Relaxed structures: SnO2

One point defect at a time was put into strained SnO2: O vacancy; Sn vacancy; H interstitial. The perfect cell has 24 atoms. Its lattice was held, and the atoms relaxed.

SnO2 (P42/mnm), under +2% of biaxial strain in the (001) plane, relaxed in PBEsol (VASP):
{"group": "P4_2/mnm", "cell": {"a": 4.857, "c": 3.179}, "sites": [["O", "4g", 0.1936, 0.1936, 0.5], ["Sn", "2a", 0, 0, 0]]}

A neutral O vacancy in SnO2 (P42/mnm), under +2% of biaxial strain in the (001) plane, 24-atom cell, relaxed in PBEsol (VASP):
{"group": "Imm2", "cell": {"a": 6.869, "b": 12.717, "c": 6.869}, "sites": [["O", "2a", 0, 0, 0.1953], ["O", "2a", 0, 0, 0.8091], ["O", "2b", 0, 0.5, 0.1972], ["O", "4d", 0, 0.2471, 0.8043], ["O", "4d", 0, 0.2546, 0.1904], ["O", "8e", 0.1928, 0.1244, 0.4941], ["O", "8e", 0.1931, 0.3756, 0.5126], ["Sn", "2a", 0, 0, 0.5028], ["Sn", "2b", 0, 0.5, 0.4924], ["Sn", "4d", 0, 0.1256, 0.0044], ["Sn", "4d", 0, 0.2498, 0.4973], ["Sn", "4d", 0, 0.3786, 0.9884]]}

A neutral Sn vacancy in SnO2 (P42/mnm), under +2% of biaxial strain in the (001) plane, 24-atom cell, spin-polarized, relaxed in PBEsol (VASP):
{"group": "Immm", "cell": {"a": 6.869, "b": 6.869, "c": 12.717}, "sites": [["O", "4e", 0.1952, 0, 0], ["O", "4f", 0.1827, 0, 0.5], ["O", "8l", 0, 0.2959, 0.1327], ["O", "8l", 0, 0.3072, 0.3745], ["O", "8m", 0.1952, 0, 0.2502], ["Sn", "2b", 0, 0.5, 0.5], ["Sn", "4i", 0, 0, 0.1233], ["Sn", "4i", 0, 0, 0.3728], ["Sn", "4j", 0, 0.5, 0.2472]]}

A neutral H interstitial in SnO2 (P42/mnm), under +2% of biaxial strain in the (001) plane, 24-atom cell, relaxed in PBEsol (VASP):
25
Lattice="4.8569 -4.8569 0 4.8569 4.8569 0 -4.8569 0 6.3586" pbc="T T T"
O 4.048 -3.914 1.542
Sn 2.584 -2.494 1.542
O 0.763 -1.239 1.542
O 5.723 -0.97 1.542
O 4.055 1.167 1.542
Sn 2.352 2.443 1.542
H 5 2.812 1.542
O 1.576 -3.414 3.118
O 3.325 -1.398 3.114
Sn 4.864 0.042 3.12
O 1.523 1.406 3.124
O 3.311 3.432 3.122
Sn -0.033 0.018 3.201
Sn 2.418 -2.405 4.722
O 0.892 -0.98 4.74
O 3.948 1.027 4.691
Sn 2.418 2.452 4.72
O 0.892 3.877 4.702
O -0.908 1.027 4.751
Sn 4.824 0.018 6.241
O -1.532 -1.398 6.328
O 3.311 -1.425 6.32
Sn 0.007 0.042 6.322
O -3.334 1.406 6.318
O 1.576 1.443 6.324
